Relaxed structures: CoNiAl2

Films of CoNiAl2 with (110) faces were cut to different thicknesses. Each has the bulk's composition, and bare surfaces. The in-plane lattice was held at the bulk's, and all atoms relaxed.

The (110) surface of CoNiAl2 (P4/mmm), 4.0 Å film, relaxed in PBEsol (VASP):
8
Lattice="5.7554 0 0 0 3.9981 0 0 0 14.999" pbc="T T F"
Al 1.411 0 6.414
Al 4.345 0 6.414
Co 0 1.999 6.576
Ni 2.878 1.999 6.608
Co 0 0 8.423
Ni 2.878 0 8.391
Al 1.411 1.999 8.585
Al 4.345 1.999 8.585
